Monoclinic Sb3AgSn from first principles

Sb3AgSn was built from In3CuSn (Cm; itself made from In by substitution) by replacing Cu by Ag, then replacing In by Sb.

We optimised the atoms and lattice with plane-wave PBEsol in VASP, keeping the symmetry. For comparison we relaxed it with the machine-learned potential PET-OMat-S.

Computing times, on virtual CPUs of a shared server
Method | k-points | One run
PBEsol (VASP) | 13×13×3 | 1.8 min on 1 CPU
SCAN (VASP) | 13×13×3 | 13 min on 1 CPU
PET-OMat-S | n/a | under 1 s on 1 CPU
One run is the wall time to compute the 5-atom cell from scratch, at fixed geometry with those k-points, plus any analysis of its bands, orbitals and charges, which differs between methods.

The cell's proportions changed by 32% as it relaxed. A machine-learned potential finds that this structure, once disturbed, distorts and gains at least 41 meV per atom. The density of states is a broadened average over interpolated bands, and can be 20% or more from the value at the Fermi level itself.

Formation energy (eV/atom): PBEsol gives 0.131, PET-OMat-S gives 0.177
Volume per atom (Å³): PBEsol gives 24.34, PET-OMat-S gives 25.76
Density of states at E_F (states/eV per atom): PBEsol gives 0.49
Highest phonon at Γ (cm⁻¹): PET-OMat-S gives 126

It has no band gap in PBEsol.

At 0 K, local-orbital PBE in the program CP2K finds it unstable, with imaginary vibration at the zone centre (down to 45i cm⁻¹). In PBEsol it is unstable against its elements.

The crystal is monoclinic (Cm). Its primitive cell in extended XYZ format, in Å:
5
Lattice="2.6135 -1.9314 0.1914 2.6135 1.9314 0.1914 -0.3767 0 12.0262" pbc="T T T"
Ag 0.795 0 7.272
Sb 4.785 0 12.336
Sb 2.176 0 2.681
Sb 2.539 0 9.542
Sn 4.254 0 5.394